RbZnBr3 (P63/mmc)

This crystal was modelled from CsZnBr3 (Cmcm; itself made from CsCoCl3 by substitution) by replacing Cs by Rb.

Method
PBEsol: plane-wave DFT (VASP), gave the structure
PET-OMat-S: machine-learned potential, relaxed for itself
MS2: meta-GGA DFT (GPAW), at the PBEsol geometry
PBE: plane-wave DFT (GPAW), relaxed for itself

Computing times, on virtual CPUs of a shared server
Method | k-points | One run
PBEsol (VASP) | 4×4×4 | not given
PBE (GPAW) | 4×4×4 | 2.6 min on 2 CPUs
MS2 (GPAW) | 4×4×4 | 3.9 min on 4 CPUs
PET-OMat-S | n/a | under 1 s on 1 CPU
One run is the wall time to compute the 10-atom cell from scratch, at fixed geometry with those k-points, plus any analysis of its bands, orbitals and charges, which differs between methods.

The formation energy's elemental references include the Br2 molecule. In PBEsol, the conduction edge lies off the points of symmetry and was only roughly located, which at times puts the electron mass 10% or more off. In PBE, the valence edge lies off the points of symmetry and was only roughly located, which at times puts the hole mass 10% or more off.

Properties
Property | Method and value
Band gap (eV) | PBEsol gives 3.02, MS2 gives 3.48, PBE gives 3.11
Formation energy (eV/atom) | PBEsol gives −1.335, PET-OMat-S gives −1.337, PBE gives −1.301
Volume per atom (Å³) | PBEsol gives 29.49, PET-OMat-S gives 32.45, PBE gives 32.18
Harmonic-mean electron mass (m_e) | PBEsol gives 0.698, PBE gives 0.325
Harmonic-mean hole mass (m_e) | PBE gives 1.16
Long-wavelength refractive index | PBEsol gives 1.89

In PBEsol the gap is indirect; the valence edge is mainly Br p; the conduction edge is mainly Zn s and Br p.

Stability
At 0 K, PBEsol finds almost no stiffness against one strain.

Structure
data_RbZnBr3
_symmetry_space_group_name_H-M 'P63/mmc'
_symmetry_Int_Tables_number 194
_cell_length_a 7.346
_cell_length_b 7.346
_cell_length_c 6.31
_cell_angle_alpha 90
_cell_angle_beta 90
_cell_angle_gamma 120
loop_
_atom_site_label
_atom_site_fract_x
_atom_site_fract_y
_atom_site_fract_z
Zn1 0 0 0
Br1 0.3252 0.1626 0.25
Rb1 0.3333 0.6667 0.25

Zn has 6 Br at 2.60 Å.